Monoclinic Sc6As2PSb3 from first principles

Sc6As2PSb3 was modelled from Sc2AsSb (R-3m; itself made from NpAs by substitution) by replacing 33.3% of the As by P in an ordered pattern.

Method
We optimised the atoms and lattice with plane-wave r2SCAN, keeping the symmetry. For comparison we relaxed it with PBEsol, the hybrid HSEsol+SOC and the machine-learned potential MACE-MPA-0.

Computing times, on virtual CPUs of a shared AMD EPYC server
Method | k-points | One run
r2SCAN | 6×6×5 | 1.9 min on 1 CPU
PBEsol | 6×6×5 | 64 s on 1 CPU
r2SCAN+SOC | 6×6×5 | 90 s on 4 CPUs
HSE06 | 6×6×5 | 75 s on 8 CPUs
HSEsol+SOC | 6×6×5 | 9.6 min on 16 CPUs
MACE-MPA-0 | n/a | under 1 s on 1 CPU
One run is the wall time to compute the 12-atom cell from scratch, at fixed geometry with those k-points, plus any analysis of its bands, orbitals and charges, which differs between methods.

The formation energy's elemental references include orthorhombic P. HSEsol+SOC tends to make a metal's bands too wide and its moments too large, so a GGA is often nearer to measurement. HSEsol is HSE06's screened hybrid on PBEsol in place of PBE. The density of states is a broadened average over interpolated bands, and can be 20% or more from the value at the Fermi level itself.

Structure
The crystal is monoclinic, C2/m (No. 12), with a = 6.872 Å, b = 11.893 Å, c = 6.999 Å, β = 109.1°. Its sites are Sc 8j (0.261, 0.1641, 0.274), 4i (0.248, 0, 0.728); P 2d (0, 1/2, 1/2); As 4h (0, 0.1664, 1/2); Sb 2a (0, 0, 0), 4g (0, 0.3314, 0).

Stability
At 0 K, r2SCAN finds no imaginary vibration at the zone centre.

Properties
Property | r2SCAN | PBEsol | HSEsol+SOC | MACE-MPA-0
Formation energy (eV/atom) | −1.368 | −1.209 | n/a | −1.155
Volume per atom (Å³) | 22.52 | 21.68 | 21.77 | 22.62
Bulk modulus (GPa) | n/a | 84 | n/a | 74
Density of states within 0.4 eV of E_F (states/eV per atom) | 0.18 | 0.25 | 0.14 | n/a
Shear modulus (GPa) | n/a | 46 | n/a | 44
Debye temperature from elasticity (K) | n/a | 352 | n/a | 347

It has no band gap in r2SCAN, and the states at the Fermi level are mainly Sc d and Sb p. It has none in HSE06 or HSEsol+SOC either.